Relaxed structures: In3GaS3Se3

One point defect at a time was put into In3GaS3Se3: S vacancy; Ga vacancy. The perfect cell has 40 atoms. Its lattice was held, and the atoms relaxed.

In3GaS3Se3 (R3), relaxed in r2SCAN:
{"group": "R3", "cell": {"a": 6.66, "c": 17.922}, "sites": [["Ga", "3a", 0, 0, 0.1443], ["In", "3a", 0, 0, 0.3613], ["In", "3a", 0, 0, 0.6486], ["In", "3a", 0, 0, 0.8498], ["S", "9b", 0.0143, 0.3682, 0.4177], ["Se", "9b", 0.0036, 0.7096, 0.2476]]}

In3GaS3Se3 (R3), relaxed in r2SCAN+D4:
{"group": "R3", "cell": {"a": 6.638, "c": 17.848}, "sites": [["Ga", "3a", 0, 0, 0.1444], ["In", "3a", 0, 0, 0.3615], ["In", "3a", 0, 0, 0.6487], ["In", "3a", 0, 0, 0.8498], ["S", "9b", 0.014, 0.3681, 0.4176], ["Se", "9b", 0.0037, 0.7096, 0.2476]]}

A neutral S vacancy in In3GaS3Se3 (R3), 40-atom cell, relaxed in r2SCAN:
39
Lattice="0 7.6907 5.9741 -6.6603 -3.8454 5.9741 6.6603 -3.8454 5.9741" pbc="T T T"
In -0.122 -0.15 2.747
S -1.108 1.76 4.427
S -0.922 -1.881 4.546
S 1.965 0.093 4.463
In -3.326 -1.872 5.413
In 3.376 -1.899 5.453
In 0.031 3.884 5.498
In -0.041 0.009 6.345
Se 4.361 -0.106 7.334
Se -5.374 -2.129 7.354
Se -2.403 -0.193 7.51
Se 0.946 2.142 7.536
Se -1.917 3.907 7.512
Se 1.084 5.508 7.522
Se 4.222 -3.604 7.559
Se 1.408 -1.849 7.574
Se -2.231 -3.431 7.759
In 0.226 -4.003 8.633
In 3.339 1.985 8.729
In -3.288 1.971 8.801
Ga -3.805 -1.898 9.172
Ga 3.409 -1.772 9.367
Ga -0.022 3.772 9.379
S 2.477 0.141 10.39
S -0.883 -5.648 10.465
S 2.016 -3.645 10.495
S -4.238 -0.026 10.45
S -1.288 2.069 10.504
S 5.438 2.092 10.457
S -4.415 3.66 10.513
S 2.175 3.673 10.491
In -0.305 -0.562 10.828
In 3.29 1.906 12.283
In 0.159 -3.82 12.463
In -3.152 2.113 12.488
Se -1.934 -0.029 13.434
Se 0.927 1.585 13.379
Se 1.08 -1.626 13.483
Ga -0.026 0.005 15.25

A neutral S vacancy in In3GaS3Se3 (R3), 40-atom cell, relaxed in PBEsol:
39
Lattice="0 7.6588 5.9469 -6.6327 -3.8294 5.9469 6.6327 -3.8294 5.9469" pbc="T T T"
In -0.121 -0.154 2.735
S 1.956 0.107 4.445
S -1.094 1.736 4.425
S -0.908 -1.87 4.538
In -3.314 -1.865 5.378
In 3.353 -1.881 5.413
In 0.026 3.87 5.458
In -0.042 0.011 6.326
Se -5.346 -2.135 7.307
Se 4.329 -0.129 7.33
Se 4.195 -3.567 7.527
Se 1.415 -1.839 7.546
Se -2.406 -0.213 7.497
Se 0.936 2.15 7.503
Se -1.897 3.893 7.484
Se 1.072 5.462 7.499
Se -2.229 -3.405 7.698
In 0.224 -4 8.561
In 3.326 1.984 8.688
In -3.285 1.965 8.753
Ga -3.78 -1.868 9.13
Ga 3.401 -1.764 9.331
Ga -0.026 3.76 9.347
S -0.871 -5.599 10.42
S 2.009 -3.631 10.427
S -4.213 0.004 10.424
S 2.468 0.148 10.354
S 5.403 2.092 10.424
S 2.169 3.654 10.448
S -1.292 2.055 10.459
S -4.412 3.637 10.461
In -0.269 -0.554 10.763
In 3.274 1.907 12.245
In 0.149 -3.816 12.389
In -3.137 2.083 12.437
Se 0.893 1.537 13.28
Se 1.059 -1.603 13.394
Se -1.886 -0.042 13.364
Ga -0.005 0.005 15.218

A neutral S vacancy in In3GaS3Se3 (R3), 40-atom cell, relaxed in r2SCAN+D4:
39
Lattice="0 7.6647 5.9495 -6.6378 -3.8323 5.9495 6.6378 -3.8323 5.9495" pbc="T T T"
In -0.119 -0.146 2.733
S 1.965 0.098 4.447
S -1.104 1.755 4.414
S -0.915 -1.877 4.528
In -3.312 -1.871 5.392
In 3.365 -1.89 5.428
In 0.03 3.874 5.474
In -0.041 0.011 6.314
Se -5.356 -2.117 7.326
Se 4.345 -0.106 7.31
Se 4.206 -3.591 7.529
Se 1.402 -1.838 7.545
Se -2.393 -0.193 7.484
Se 0.944 2.135 7.506
Se -1.911 3.895 7.485
Se 1.082 5.489 7.494
Se -2.225 -3.424 7.722
In 0.223 -3.982 8.599
In 3.327 1.974 8.697
In -3.278 1.966 8.765
Ga -3.778 -1.886 9.134
Ga 3.39 -1.774 9.338
Ga -0.018 3.759 9.34
S -0.878 -5.626 10.423
S -4.22 -0.019 10.415
S 2.457 0.136 10.355
S 5.42 2.088 10.419
S 2.018 -3.632 10.453
S -1.277 2.056 10.463
S -4.405 3.647 10.47
S 2.168 3.663 10.451
In -0.324 -0.577 10.751
In 3.276 1.9 12.235
In 0.153 -3.804 12.406
In -3.14 2.096 12.43
Se 0.918 1.584 13.321
Se 1.077 -1.617 13.419
Se -1.926 -0.036 13.373
Ga -0.023 0.005 15.181

A neutral Ga vacancy in In3GaS3Se3 (R3), 40-atom cell, relaxed in r2SCAN:
{"group": "R3", "cell": {"a": 13.321, "c": 17.922}, "sites": [["Ga", "9b", 0.1636, 0.3334, 0.4762], ["In", "3a", 0, 0, 0.3705], ["In", "3a", 0, 0, 0.6461], ["In", "3a", 0, 0, 0.8502], ["In", "9b", 0.0003, 0.5056, 0.6529], ["In", "9b", 0.013, 0.5048, 0.8474], ["In", "9b", 0.161, 0.8272, 0.6983], ["S", "9b", 0.0146, 0.3404, 0.0851], ["S", "9b", 0.0225, 0.8421, 0.0783], ["S", "9b", 0.1565, 0.6685, 0.0864], ["S", "9b", 0.1593, 0.1463, 0.7505], ["Se", "9b", 0.0022, 0.6481, 0.2444], ["Se", "9b", 0.0188, 0.1894, 0.5824], ["Se", "9b", 0.1437, 0.0147, 0.2472], ["Se", "9b", 0.1636, 0.4763, 0.5811]]}

A neutral Ga vacancy in In3GaS3Se3 (R3), 40-atom cell, relaxed in PBEsol:
{"group": "R3", "cell": {"a": 13.265, "c": 17.841}, "sites": [["Ga", "9b", 0.1638, 0.3343, 0.476], ["In", "3a", 0, 0, 0.374], ["In", "3a", 0, 0, 0.6452], ["In", "3a", 0, 0, 0.851], ["In", "9b", 0.0133, 0.505, 0.8475], ["In", "9b", 0.1607, 0.8266, 0.6995], ["In", "9b", 0.1618, 0.8273, 0.9857], ["S", "9b", 0.0155, 0.3407, 0.0843], ["S", "9b", 0.0233, 0.8442, 0.0781], ["S", "9b", 0.156, 0.6698, 0.0867], ["S", "9b", 0.1584, 0.1452, 0.7503], ["Se", "9b", 0.0023, 0.6467, 0.2446], ["Se", "9b", 0.0204, 0.1914, 0.5823], ["Se", "9b", 0.1381, 0.0144, 0.246], ["Se", "9b", 0.1631, 0.4748, 0.5812]]}

A neutral Ga vacancy in In3GaS3Se3 (R3), 40-atom cell, relaxed in r2SCAN+D4:
{"group": "R3", "cell": {"a": 13.276, "c": 17.848}, "sites": [["Ga", "9b", 0.0001, 0.4972, 0.143], ["In", "3a", 0, 0, 0.3702], ["In", "3a", 0, 0, 0.646], ["In", "3a", 0, 0, 0.8502], ["In", "9b", 0.0005, 0.5057, 0.6531], ["In", "9b", 0.0134, 0.5049, 0.8475], ["In", "9b", 0.1613, 0.8273, 0.6987], ["S", "9b", 0.0147, 0.3408, 0.0849], ["S", "9b", 0.0221, 0.843, 0.0785], ["S", "9b", 0.1564, 0.6687, 0.0862], ["S", "9b", 0.1595, 0.1465, 0.7504], ["Se", "9b", 0.0023, 0.648, 0.2446], ["Se", "9b", 0.0185, 0.1893, 0.5824], ["Se", "9b", 0.1438, 0.0156, 0.2465], ["Se", "9b", 0.1635, 0.4763, 0.581]]}
